Fe2Co2Ni5 (C2/m)

The starting structure is a calculated one from the Alexandria database (agm003317200).

PBEsol: plane-wave DFT (VASP), gave the structure
MACE-MPA-0: machine-learned potential, relaxed for itself
r2SCAN: meta-GGA DFT (VASP), at the PBEsol geometry

Computing times, on virtual CPUs of a shared Intel Xeon server
Method | k-points | One run
PBEsol (VASP) | 9×9×6 | not given
r2SCAN (VASP) | 9×9×6 | not given
MACE-MPA-0 | n/a | under 1 s on 1 CPU
PBEsol+DMFT (w2dynamics) | 10×10×6 | 16 min on 16 CPUs
One run is the wall time to compute the 9-atom cell from scratch, at fixed geometry with those k-points, plus any analysis of its bands, orbitals and charges, which differs between methods. DMFT's k-points and times are for primitive cells, which can have fewer atoms, and one run covers its bands and all the iterations of its loop.

The density of states is a broadened average over interpolated bands, and can be 20% or more from the value at the Fermi level itself. The spins were started parallel, and another order may lie lower.

The crystal is monoclinic (C2/m). Its primitive cell in extended XYZ format, in Å:
9
Lattice="5.2599 -1.718 -0.0021 5.2599 1.718 -0.0021 -1.7391 0 5.2616" pbc="T T T"
Fe 3.509 0 3.515
Fe 5.272 0 1.743
Co 0.013 0 3.513
Co 8.767 0 1.745
Ni 0 0 0
Ni 1.759 0 1.763
Ni 7.022 0 3.494
Ni 1.763 0 5.256
Ni 7.018 0 0.001

At 0 K, MACE-MPA-0 finds no imaginary vibration in a supercell of 72 atoms.

Property | PBEsol | MACE-MPA-0 | r2SCAN
Formation energy (eV/atom) | −0.025 | −0.032 | n/a
Spin moment per atom (μB) | 1.28 | n/a | 1.41
Volume per atom (Å³) | 10.56 | 11.15 | n/a
Bulk modulus (GPa) | n/a | 191 | n/a
Density of states at E_F (states/eV per atom) | 1.01 | n/a | 0.82

It has no band gap in PBEsol, and the states at the Fermi level are mainly Ni d and Co d. Dynamical mean-field theory (PBEsol+DMFT in w2dynamics; U = 7.3 eV and J = 0.88 eV on Co d; U = 6.6 eV and J = 0.82 eV on Fe d; U = 8.5 eV and J = 0.93 eV on Ni d) describes the paramagnet at 600 K. Such results depend on U and J. The paramagnet is a bad metal, in which d electrons of Fe scatter too strongly to form quasiparticles, so it has no mass enhancement. It has unscreened d moments of up to 2.2 μB.